Relaxed structures: CaRhAsF

Films of CaRhAsF were cut with (100) or (101) faces. Each has the bulk's composition, and bare surfaces. Indices refer to the conventional cell of the ordered crystal (P4/nmm). The in-plane lattice was held at the bulk's, and all atoms relaxed.

CaRhAsF (P4/nmm), relaxed in r2SCAN+D3(BJ):
{"group": "P4/nmm", "origin": 2, "cell": {"a": 4.003, "c": 8.111}, "sites": [["As", "2c", 0.25, 0.25, 0.17], ["Ca", "2c", 0.25, 0.25, 0.6518], ["F", "2b", 0.25, 0.75, 0.5], ["Rh", "2a", 0.25, 0.75, 0]]}

The (100) surface of CaRhAsF (P4/nmm), 10.0 Å film, relaxed in r2SCAN:
20
Lattice="4.0226 0 0 0 8.1901 0 0 0 21.001" pbc="T T F"
As 2.011 7.171 6.201
F 0 3.751 6.437
Ca 2.011 2.637 6.561
Rh 0 0.049 6.67
Ca 0 5.371 8.12
F 2.011 4.136 8.366
As 0 1.363 8.617
Rh 2.011 8.185 8.569
Ca 2.011 3.086 10.501
F 0 4.21 10.501
As 2.011 6.743 10.501
Rh 0 8.079 10.501
As 0 1.363 12.384
Rh 2.011 8.185 12.432
F 2.011 4.136 12.635
Ca 0 5.371 12.881
Rh 0 0.049 14.331
Ca 2.011 2.637 14.44
F 0 3.751 14.564
As 2.011 7.171 14.8

The (100) surface of CaRhAsF (P4/nmm), 10.0 Å film, relaxed in PBEsol:
20
Lattice="4.0005 0 0 0 8.0911 0 0 0 21.001" pbc="T T F"
As 2 7.076 6.216
F 0 3.706 6.44
Ca 2 2.599 6.572
Rh 0 0.058 6.689
Ca 0 5.314 8.125
F 2 4.084 8.372
As 0 1.369 8.634
Rh 2 8.084 8.577
Ca 2 3.041 10.501
F 0 4.161 10.501
As 2 6.634 10.501
Rh 0 7.971 10.501
As 0 1.369 12.367
Rh 2 8.084 12.424
F 2 4.084 12.629
Ca 0 5.314 12.876
Rh 0 0.058 14.312
Ca 2 2.599 14.429
F 0 3.706 14.561
As 2 7.076 14.785

The (100) surface of CaRhAsF (P4/nmm), 10.0 Å film, relaxed in r2SCAN+D3(BJ):
20
Lattice="4.0033 0 0 0 8.1104 0 0 0 21.001" pbc="T T F"
As 2.002 7.076 6.212
F 0 3.733 6.438
Ca 2.002 2.626 6.555
Rh 0 0.048 6.672
Ca 0 5.317 8.154
F 2.002 4.088 8.38
As 0 1.365 8.617
Rh 2.002 8.103 8.572
Ca 2.002 3.037 10.501
F 0 4.175 10.501
As 2.002 6.663 10.501
Rh 0 8.007 10.501
As 0 1.365 12.384
Rh 2.002 8.103 12.429
F 2.002 4.088 12.621
Ca 0 5.317 12.847
Rh 0 0.048 14.329
Ca 2.002 2.626 14.446
F 0 3.733 14.563
As 2.002 7.076 14.789

The (101) surface of CaRhAsF (P4/nmm), 10.8 Å film, relaxed in r2SCAN:
24
Lattice="9.1246 0 0 0 4.0226 0 0 0 23.188" pbc="T T F"
As 7.68 0 6.418
F 3.814 0 7.105
Rh 8.331 2.011 7.354
Ca 4.929 2.011 7.586
Ca 1.689 0 8.14
F 2.791 2.011 8.728
Rh 7.408 0 9.024
As 8.597 2.011 9.666
As 5.24 0 10.053
F 1.873 0 10.576
Rh 6.412 2.011 10.727
Ca 2.917 2.011 11.133
Ca 9.059 0 12.055
Rh 5.563 0 12.461
F 0.978 2.011 12.612
As 6.735 2.011 13.135
As 3.379 0 13.522
Rh 4.568 2.011 14.164
F 0.061 0 14.46
Ca 1.163 2.011 15.048
Ca 7.046 0 15.602
Rh 3.644 0 15.834
F 8.162 2.011 16.083
As 4.296 2.011 16.77

The (101) surface of CaRhAsF (P4/nmm), 10.8 Å film, relaxed in PBEsol:
24
Lattice="9.0261 0 0 0 4.0005 0 0 0 23.188" pbc="T T F"
As 7.546 0 6.459
F 3.799 0 7.122
Rh 8.258 2 7.376
Ca 4.918 2 7.605
Ca 1.693 0 8.158
F 2.776 2 8.74
Rh 7.336 0 9.037
As 8.533 2 9.688
As 5.168 0 10.055
F 1.856 0 10.579
Rh 6.344 2 10.729
Ca 2.899 2 11.135
Ca 8.948 0 12.053
Rh 5.502 0 12.459
F 0.964 2 12.609
As 6.678 2 13.133
As 3.314 0 13.5
Rh 4.511 2 14.151
F 0.044 0 14.448
Ca 1.128 2 15.03
Ca 6.928 0 15.583
Rh 3.588 0 15.812
F 8.048 2 16.066
As 4.301 2 16.729

The (101) surface of CaRhAsF (P4/nmm), 10.8 Å film, relaxed in r2SCAN+D3(BJ):
24
Lattice="9.0447 0 0 0 4.0033 0 0 0 23.188" pbc="T T F"
As 7.559 0 6.438
F 3.78 0 7.099
Rh 8.267 2.002 7.36
Ca 4.907 2.002 7.576
Ca 1.685 0 8.152
F 2.777 2.002 8.733
Rh 7.349 0 9.031
As 8.544 2.002 9.673
As 5.182 0 10.052
F 1.857 0 10.577
Rh 6.361 2.002 10.731
Ca 2.896 2.002 11.131
Ca 8.975 0 12.057
Rh 5.51 0 12.457
F 0.969 2.002 12.611
As 6.688 2.002 13.136
As 3.327 0 13.515
Rh 4.522 2.002 14.157
F 0.049 0 14.455
Ca 1.141 2.002 15.036
Ca 6.964 0 15.612
Rh 3.604 0 15.828
F 8.091 2.002 16.089
As 4.312 2.002 16.75
